Relaxed structures: BaSrTi2O6

In BaSrTi2O6, a fraction x of the Sr atoms was replaced by Ca. Every composition used one cell of 20 atoms with 2 of these sites, and the atoms and the lattice relaxed.

BaCaTi2O6 (Cm), relaxed in LDA (VASP):
{"group": "Cm", "cell": {"a": 5.544, "b": 5.505, "c": 7.723, "beta": 90.01}, "sites": [["Ba", "2a", 0.0031, 0, 0.4971], ["Ca", "2a", 0.462, 0.5, 0.9971], ["O", "2a", 0.0118, 0.5, 0.497], ["O", "2a", 0.0299, 0.5, 0.9971], ["O", "4b", 0.2668, 0.2516, 0.2336], ["O", "4b", 0.2668, 0.2516, 0.7606], ["Ti", "2a", 0.4919, 0, 0.2395], ["Ti", "2a", 0.492, 0, 0.7549]]}
